Co4NiPd3 (P-6m2)

This crystal was modelled from CoNi (P-6m2; itself made from Co by substitution) by replacing 75% of the Ni by Pd in an ordered pattern.

We optimised the atoms and lattice with plane-wave PBEsol in VASP, keeping the symmetry. For comparison we relaxed it with the machine-learned potential PET-OMat-S.

Computing times, on virtual CPUs of a shared AMD EPYC server
Method | k-points | One run
PBEsol (VASP) | 9×9×9 | not given
PET-OMat-S | n/a | under 1 s on 1 CPU
PBEsol+DMFT (w2dynamics) | 12×12×12 | 14 min on 16 CPUs
One run is the wall time to compute the 8-atom cell from scratch, at fixed geometry with those k-points, plus any analysis of its bands, orbitals and charges, which differs between methods. DMFT's k-points and times are for primitive cells, which can have fewer atoms, and one run covers its bands and all the iterations of its loop.

The anisotropy is the energy with the spins across an axis, as a mean over such directions, less that with them along it. Here that axis is the crystal's main axis of symmetry. It is the spin-orbit part alone, with no dipolar or shape energy, for a perfectly ordered crystal at 0 K, from the magnetic force theorem on a finer k-mesh than the one listed (in the first method, 16×14×14). In tests on 17 metals, PBEsol gave the measured sign for 16, but came within a factor of two for only 10. The spins were started parallel, and another order may lie lower.

data_Co4NiPd3
_symmetry_space_group_name_H-M 'P-6m2'
_symmetry_Int_Tables_number 187
_cell_length_a 5.206
_cell_length_b 5.206
_cell_length_c 4.149
_cell_angle_alpha 90
_cell_angle_beta 90
_cell_angle_gamma 120
loop_
_atom_site_label
_atom_site_fract_x
_atom_site_fract_y
_atom_site_fract_z
Co1 0.0175 0.5087 0.5
Co2 0 0 0.5
Pd1 0.3336 0.1668 0
Ni1 0.3333 0.6667 0

At 0 K, PET-OMat-S finds no imaginary vibration in a supercell of 64 atoms. In PBEsol it is unstable against its elements.

Method | Formation energy (eV/atom) | Spin moment per atom (μB) | Volume per atom (Å³) | Magnetocrystalline anisotropy (positive for an easy axis), in meV/atom
PBEsol | 0.094 | 1.10 | 12.17 | 0.116
PET-OMat-S | 0.085 | n/a | 12.74 | n/a

It has no band gap in PBEsol, and the states at the Fermi level are mainly Co d and Pd d. With levels on about a quarter more k-points along each axis than its usual fine mesh, PBEsol gives a magnetocrystalline anisotropy (positive for an easy axis) of 0.150 meV/atom. Dynamical mean-field theory (PBEsol+DMFT in w2dynamics; U = 7.3 eV and J = 0.88 eV on Co d; U = 8.5 eV and J = 0.93 eV on Ni d; U = 5.1 eV and J = 0.7 eV on Pd d) describes the paramagnet at 600 K. Such results depend on U and J. The paramagnet is a metal whose quasiparticles are damped, so its mass enhancement is rough. It has a mass enhancement of 3.5 and unscreened d moments of up to 1.5 μB.